Computed properties of SnSeO4 (Pnma)

This crystal was modelled from SnSO4 (P21/c) by replacing S by Se.

Our DFT code relaxed the cell in PBEsol, with our DFT code's soft PAW datasets, plane waves to 420 eV, Gaussian smearing of 0.02 eV. That geometry also served for the hybrid HSE06@PBE (GPAW). A copy was also relaxed with the machine-learned potential MACE-MPA-0.

Computing times, on virtual CPUs of a shared Intel Xeon (Granite Rapids) server
Method | k-points | One run
PBEsol (our DFT code) | 4×3×4 | 3.6 min on 1 CPU
r2SCAN+rVV10 (our DFT code) | 4×3×4 | 86 s on 2 CPUs
HSE06@PBE (GPAW) | 2×2×2 | not given
MACE-MPA-0 | n/a | under 1 s on 1 CPU
One run is the wall time to compute the 24-atom cell from scratch, at fixed geometry with those k-points, plus any analysis of its bands, orbitals and charges, which differs between methods.

The HSE06@PBE k-mesh misses a band edge, which was reached by a step of 0.10 eV along the PBEsol bands. In PBEsol, the conduction edge lies off the points of symmetry and was only roughly located, which at times puts the electron mass 10% or more off. In PBEsol, the valence edge lies off the points of symmetry and was only roughly located, which at times puts the hole mass 10% or more off.

data_SnSeO4
_symmetry_space_group_name_H-M 'Pnma'
_symmetry_Int_Tables_number 62
_cell_length_a 8.893
_cell_length_b 5.694
_cell_length_c 7.339
_cell_angle_alpha 90
_cell_angle_beta 90
_cell_angle_gamma 90
loop_
_atom_site_label
_atom_site_fract_x
_atom_site_fract_y
_atom_site_fract_z
O1 0.2177 0.75 0.4766
O2 0.0889 0.5117 0.2023
O3 0.0945 0.25 0.5697
Se1 0.072 0.75 0.3336
Sn1 0.2642 0.25 0.2887

Sn has 4 O at 2.25 to 2.56 Å; Se has 4 O at 1.64 to 1.67 Å.

At 0 K, PBEsol finds no imaginary vibration at the zone centre.

Property | Method and value
Band gap (eV) | PBEsol gives 2.67, HSE06@PBE gives 4.06
Formation energy (eV/atom) | PBEsol gives −0.915, MACE-MPA-0 gives −1.056
Volume per atom (Å³) | PBEsol gives 15.48, MACE-MPA-0 gives 17.04
Bulk modulus (GPa) | PBEsol gives 22, MACE-MPA-0 gives 20
Harmonic-mean electron mass (m_e) | PBEsol gives 0.933
Harmonic-mean hole mass (m_e) | PBEsol gives 1.28

In PBEsol the gap is indirect; the valence edge is mainly O p and Sn s; the conduction edge is mainly O p, Sn p and Se s.